Relaxed structures: RuAl

Shear strain was applied to RuAl between [110] and [001]. The strain is the decrease of the right angle between them, in hundredths of a radian. Only the atoms relaxed in the strained cells.

RuAl (Pm-3m), +1.5% shear strain between [110] and [001], relaxed in PBEsol (our DFT code):
{"group": "C2/m", "cell": {"a": 4.208, "b": 4.208, "c": 2.976, "beta": 90.86}, "sites": [["Al", "2a", 0, 0, 0], ["Ru", "2d", 0, 0.5, 0.5]]}

RuAl (Pm-3m), +1.5% shear strain between [110] and [001], relaxed in PBE (VASP):
{"group": "C2/m", "cell": {"a": 4.247, "b": 4.246, "c": 3.003, "beta": 90.86}, "sites": [["Al", "2a", 0, 0, 0], ["Ru", "2d", 0, 0.5, 0.5]]}

RuAl (Pm-3m), +3% shear strain between [110] and [001], relaxed in PBEsol (our DFT code):
{"group": "C2/m", "cell": {"a": 4.209, "b": 4.208, "c": 2.976, "beta": 91.72}, "sites": [["Al", "2a", 0, 0, 0], ["Ru", "2d", 0, 0.5, 0.5]]}

RuAl (Pm-3m), +3% shear strain between [110] and [001], relaxed in PBE (VASP):
{"group": "C2/m", "cell": {"a": 4.247, "b": 4.246, "c": 3.003, "beta": 91.72}, "sites": [["Al", "2a", 0, 0, 0], ["Ru", "2d", 0, 0.5, 0.5]]}

RuAl (Pm-3m), +4.5% shear strain between [110] and [001], relaxed in PBEsol (our DFT code):
{"group": "C2/m", "cell": {"a": 4.209, "b": 4.208, "c": 2.976, "beta": 92.58}, "sites": [["Al", "2a", 0, 0, 0], ["Ru", "2d", 0, 0.5, 0.5]]}

RuAl (Pm-3m), +4.5% shear strain between [110] and [001], relaxed in PBE (VASP):
{"group": "C2/m", "cell": {"a": 4.247, "b": 4.246, "c": 3.003, "beta": 92.58}, "sites": [["Al", "2a", 0, 0, 0], ["Ru", "2d", 0, 0.5, 0.5]]}

RuAl (Pm-3m), +4.5% shear strain between [110] and [001], relaxed in r2SCAN (our DFT code):
{"group": "C2/m", "cell": {"a": 4.218, "b": 4.217, "c": 2.982, "beta": 92.58}, "sites": [["Al", "2a", 0, 0, 0], ["Ru", "2d", 0, 0.5, 0.5]]}
